Co3Pt2Pd2Ni (P-4m2)

The starting structure is that of CoPt (P4/mmm), with 1/2 of the Pt replaced by Pd and 1/4 of the Co replaced by Ni in one ordered arrangement.

Structure relaxed by r2SCAN in the program VASP. Also run on that structure: PBEsol+SOC (VASP). Relaxed separately: PBEsol (VASP) and the machine-learned potential MACE-MPA-0.

Computing times, on virtual CPUs of a shared Intel Xeon server
Method | k-points | One run
r2SCAN (VASP) | 10×10×5 | not given
r2SCAN (GPAW) | 10×10×5 | 17 min on 8 CPUs
PBEsol (VASP) | 10×10×5 | not given
PBEsol+SOC (VASP) | 10×10×5 | not given
v2-sregTM (VASP) | 10×10×5 | not given
revTPSS (VASP) | 10×10×5 | not given
MACE-MPA-0 | n/a | under 1 s on 1 CPU
PBEsol+DMFT (w2dynamics) | 10×10×6 | not given
One run is the wall time to compute the 8-atom cell from scratch, at fixed geometry with those k-points, plus any analysis of its bands, orbitals and charges, which differs between methods. DMFT's k-points and times are for primitive cells, which can have fewer atoms, and one run covers its bands and all the iterations of its loop.

r2SCAN tends to overstate a metal's moments. The density of states is a broadened average over interpolated bands, and can be 20% or more from the value at the Fermi level itself. Bulk Co3Pt2Pd2Ni was computed with parallel spins. At its relaxed geometry under PBEsol, the lower of two antiparallel starts ends about 35 meV per magnetic atom higher, and no other order was tried.

Tetragonal, P-4m2 (No. 115), with a = 3.827 Å, c = 7.230 Å
Co 1d (0, 0, 1/2), 1b (1/2, 1/2, 0), 1c (1/2, 1/2, 1/2)
Ni 1a (0, 0, 0)
Pd 2g (0, 1/2, 0.248)
Pt 2g (1/2, 0, 0.249)

Property | r2SCAN | PBEsol | PBEsol+SOC | MACE-MPA-0
Formation energy (eV/atom) | −0.069 | −0.010 | n/a | −0.019
Spin moment per atom (μB) | 1.08 | 0.97 | 0.98 | n/a
Volume per atom (Å³) | 13.24 | 12.77 | n/a | 13.44
Bulk modulus (GPa) | n/a | n/a | n/a | 207
Density of states at E_F (states/eV per atom) | 0.90 | 1.26 | 1.34 | n/a

It has no band gap in r2SCAN. Dynamical mean-field theory (PBEsol+DMFT in w2dynamics; U = 7.3 eV and J = 0.88 eV on Co d; U = 8.5 eV and J = 0.93 eV on Ni d; U = 5.1 eV and J = 0.7 eV on Pd d) describes the paramagnet at 600 K. Such results depend on U and J. The paramagnet is a metal whose carriers scatter off the localised d electrons of Co, so no mass enhancement is given. It has unscreened d moments of up to 1.8 μB.

At 0 K, MACE-MPA-0 finds a vibration that is very soft or unstable.